Relaxed structures: Li2HfMoO6

In Li2HfMoO6, one Mo atom in 4 was replaced by Nb or W. All runs used one cell of 40 atoms, in which the atoms and the lattice relaxed.

Nb substituting for Mo in Li2HfMoO6 (R3), 1 in 4, relaxed in PBEsol (Quantum ESPRESSO):
{"group": "R3", "cell": {"a": 10.312, "c": 13.857}, "sites": [["Hf", "3a", 0, 0, 0.5018], ["Hf", "9b", 0.1668, 0.8299, 0.8329], ["Li", "3a", 0, 0, 0.2792], ["Li", "3a", 0, 0, 0.7902], ["Li", "9b", 0.0017, 0.5024, 0.7889], ["Li", "9b", 0.1667, 0.8315, 0.6117], ["Mo", "9b", 0.1662, 0.3335, 0.3327], ["Nb", "3a", 0, 0, 0.9985], ["O", "9b", 0.0105, 0.1539, 0.9004], ["O", "9b", 0.0111, 0.6514, 0.9051], ["O", "9b", 0.0132, 0.1918, 0.2387], ["O", "9b", 0.0223, 0.3526, 0.399], ["O", "9b", 0.024, 0.8543, 0.3994], ["O", "9b", 0.1488, 0.6715, 0.3991], ["O", "9b", 0.1714, 0.1517, 0.0659], ["O", "9b", 0.1776, 0.4863, 0.2381]]}

W substituting for Mo in Li2HfMoO6 (R3), 1 in 4, relaxed in PBEsol (Quantum ESPRESSO):
{"group": "R3", "cell": {"a": 10.301, "c": 13.784}, "sites": [["Hf", "3a", 0, 0, 0.5016], ["Hf", "9b", 0.167, 0.8314, 0.8341], ["Li", "3a", 0, 0, 0.2781], ["Li", "3a", 0, 0, 0.7867], ["Li", "9b", 0.0006, 0.5007, 0.7907], ["Li", "9b", 0.001, 0.5008, 0.2778], ["Mo", "9b", 0.0001, 0.4999, 0.9984], ["O", "9b", 0.0105, 0.6523, 0.9042], ["O", "9b", 0.0107, 0.1531, 0.9038], ["O", "9b", 0.0141, 0.1915, 0.2379], ["O", "9b", 0.0233, 0.8536, 0.3991], ["O", "9b", 0.0233, 0.3535, 0.3992], ["O", "9b", 0.1468, 0.6697, 0.3991], ["O", "9b", 0.1648, 0.1444, 0.0658], ["O", "9b", 0.1774, 0.4859, 0.2377], ["W", "3a", 0, 0, 0.9954]]}
